Relaxed structures: Ta2O5

In Ta2O5, one Ta atom in 8 was replaced by Nb or Hf. All runs used one cell of 28 atoms, in which the atoms and the lattice relaxed.

Hf substituting for Ta in Ta2O5 (Cmmm), 1 in 8, relaxed in PBEsol (VASP):
28
Lattice="0 0 7.759 1.8655 -6.5162 3.8795 7.7241 0.0772 3.8795" pbc="T T T"
Ta 1.88 -4.612 3.879
O 3.851 -4.028 3.879
O 1.889 -2.43 3.879
Ta 3.805 -1.867 3.879
O 7.594 0.052 3.879
O 2.093 -4.673 5.77
O 5.783 -4.505 5.821
O 3.802 -1.87 5.819
O 7.712 -1.929 5.815
O 5.659 -6.466 7.759
Hf 1.896 -4.584 7.759
Ta 5.752 -4.566 7.759
O 7.696 -4.072 7.759
O 3.889 -3.996 7.759
O 1.894 -2.347 7.759
O 5.762 -2.342 7.759
Ta 3.82 -1.864 7.759
Ta 7.67 -1.825 7.759
O 7.622 0.013 7.759
O 2.093 -4.673 9.748
O 5.783 -4.505 9.697
O 3.802 -1.87 9.699
O 7.712 -1.929 9.703
O 5.727 -6.459 11.638
Ta 5.755 -4.561 11.638
O 7.645 -3.999 11.638
O 5.73 -2.322 11.638
Ta 7.664 -1.839 11.638
